Relaxed structures: Hf4Cr3C2N5

The amount of Zr in Hf4Cr3C2N5 was varied, by putting it in place of one Hf atom (site 3 of 4) in cells of 42 and 14 atoms. In each cell the atoms and the lattice relaxed.

Zr substituting for Hf (site 3 of 4) in Hf4Cr3C2N5 (R3m), 8.33% Zr, spin-polarized, relaxed in PBEsol:
42
Lattice="-0.0002 -5.4336 0.0001 -4.7055 -2.7169 -0.0001 1.5681 -0.9054 -16.9322" pbc="T T T"
N -3.137 -7.245 -15.895
N -1.569 -4.528 -15.895
N 0 -1.811 -15.895
Hf -3.139 -5.433 -14.594
Hf -0.001 -5.435 -14.594
Hf -1.567 -2.716 -14.594
C -1.575 -6.336 -13.255
C -3.131 -3.619 -13.255
C 0 -3.629 -13.255
Hf -3.138 -7.245 -11.902
Hf -1.569 -4.528 -11.902
Zr 0 -1.811 -11.885
N -3.119 -5.444 -10.611
N -0.001 -5.411 -10.611
N -1.588 -2.728 -10.611
Cr -1.569 -6.339 -9.516
Cr -3.138 -3.622 -9.516
Cr -0.001 -3.622 -9.516
C -3.138 -7.245 -8.423
C -1.569 -4.528 -8.423
C -0.001 -1.811 -8.425
Cr -3.139 -5.433 -7.504
Cr -0.001 -5.434 -7.504
Cr -1.569 -2.716 -7.504
N -1.568 -6.34 -6.19
N -3.137 -3.623 -6.19
N 0 -3.622 -6.19
Hf -3.137 -7.245 -5.037
Hf -1.568 -4.528 -5.037
Hf 0.001 -1.812 -5.036
N -3.137 -5.434 -3.68
N 0 -5.434 -3.68
N -1.569 -2.717 -3.68
Hf -1.569 -6.339 -2.331
Hf -3.137 -3.622 -2.331
Hf 0 -3.622 -2.331
N -3.137 -7.245 -1.096
N -1.569 -4.528 -1.096
N 0 -1.811 -1.096
Cr -3.137 -5.434 -0.032
Cr 0.001 -5.434 -0.032
Cr -1.568 -2.718 -0.032

Zr substituting for Hf (site 3 of 4) in Hf4Cr3C2N5 (R3m), 25% Zr, spin-polarized, relaxed in PBEsol:
14
Lattice="-3.1409 0 0 1.5705 -2.7201 0 1.5705 0.9067 16.9464" pbc="T T T"
N -1.57 -0.907 1.029
Hf 0 -1.813 2.331
C 0 0 3.662
Zr -1.57 -0.907 5.045
N 0 -1.813 6.358
Cr 0 0 7.417
C 1.57 -0.907 8.532
Cr 0 -1.813 9.437
N 0 0 10.757
Hf 1.57 -0.907 11.907
N 0 -1.813 13.264
Hf 0 0 14.611
N 1.57 -0.907 15.844
Cr 0 -1.813 16.906
